Relaxed structures: Zr2VNi3

One point defect at a time was put into Zr2VNi3: Ni-on-V antisite; Zr-on-V antisite; Zr vacancy. The perfect cell has 24 atoms. Its lattice was held, and the atoms relaxed.

A neutral Ni-on-V antisite in Zr2VNi3 (R-3m), 24-atom cell, relaxed in r2SCAN (VASP):
{"group": "R-3m", "cell": {"a": 10.073, "c": 11.871}, "sites": [["Ni", "3a", 0, 0, 0], ["Ni", "18g", 0, 0.2514, 0.5], ["Ni", "18h", 0.0826, 0.1652, 0.1708], ["V", "9e", 0, 0.5, 0], ["Zr", "6c", 0, 0, 0.3722], ["Zr", "18h", 0.0086, 0.5043, 0.6284]]}

A neutral Ni-on-V antisite in Zr2VNi3 (R-3m), 24-atom cell, relaxed in PBEsol (Quantum ESPRESSO):
{"group": "R-3m", "cell": {"a": 9.946, "c": 11.884}, "sites": [["Ni", "3a", 0, 0, 0], ["Ni", "18g", 0, 0.2511, 0.5], ["Ni", "18h", 0.0828, 0.1656, 0.1701], ["V", "9e", 0, 0.5, 0], ["Zr", "6c", 0, 0, 0.3726], ["Zr", "18h", 0.008, 0.504, 0.6278]]}

A neutral Zr-on-V antisite in Zr2VNi3 (R-3m), 24-atom cell, relaxed in r2SCAN (VASP):
{"group": "R-3m", "cell": {"a": 10.073, "c": 11.871}, "sites": [["Ni", "18g", 0, 0.2488, 0.5], ["Ni", "18h", 0.0857, 0.1714, 0.1724], ["V", "9e", 0, 0.5, 0], ["Zr", "3a", 0, 0, 0], ["Zr", "6c", 0, 0, 0.3735], ["Zr", "18h", 0.0087, 0.5043, 0.3705]]}

A neutral Zr-on-V antisite in Zr2VNi3 (R-3m), 24-atom cell, relaxed in PBEsol (Quantum ESPRESSO):
{"group": "R-3m", "cell": {"a": 9.946, "c": 11.884}, "sites": [["Ni", "18g", 0, 0.249, 0.5], ["Ni", "18h", 0.0854, 0.1707, 0.1724], ["V", "9e", 0, 0.5, 0], ["Zr", "3a", 0, 0, 0], ["Zr", "6c", 0, 0, 0.374], ["Zr", "18h", 0.0085, 0.5042, 0.3711]]}

A neutral Zr vacancy in Zr2VNi3 (R-3m), 24-atom cell, spin-polarized, relaxed in r2SCAN (VASP):
{"group": "R3m", "cell": {"a": 10.073, "c": 11.871}, "sites": [["Ni", "9b", 0.0817, 0.1634, 0.1558], ["Ni", "9b", 0.1653, 0.0826, 0.8375], ["Ni", "18c", 0.071, 0.4036, 0.1619], ["V", "3a", 0, 0, 0.9954], ["V", "9b", 0.0008, 0.5004, 0.9951], ["Zr", "3a", 0, 0, 0.4717], ["Zr", "9b", 0.0301, 0.515, 0.3611], ["Zr", "9b", 0.1777, 0.3554, 0.9612]]}

A neutral Zr vacancy in Zr2VNi3 (R-3m), 24-atom cell, spin-polarized, relaxed in PBEsol (Quantum ESPRESSO):
{"group": "R3m", "cell": {"a": 9.946, "c": 11.884}, "sites": [["Ni", "9b", 0.0815, 0.1631, 0.166], ["Ni", "9b", 0.1672, 0.0836, 0.8379], ["Ni", "18c", 0.0764, 0.4077, 0.1632], ["V", "3a", 0, 0, 0.9995], ["V", "9b", 0.0035, 0.5017, 0.9981], ["Zr", "3a", 0, 0, 0.4205], ["Zr", "9b", 0.0305, 0.5153, 0.3614], ["Zr", "9b", 0.1705, 0.341, 0.9605]]}
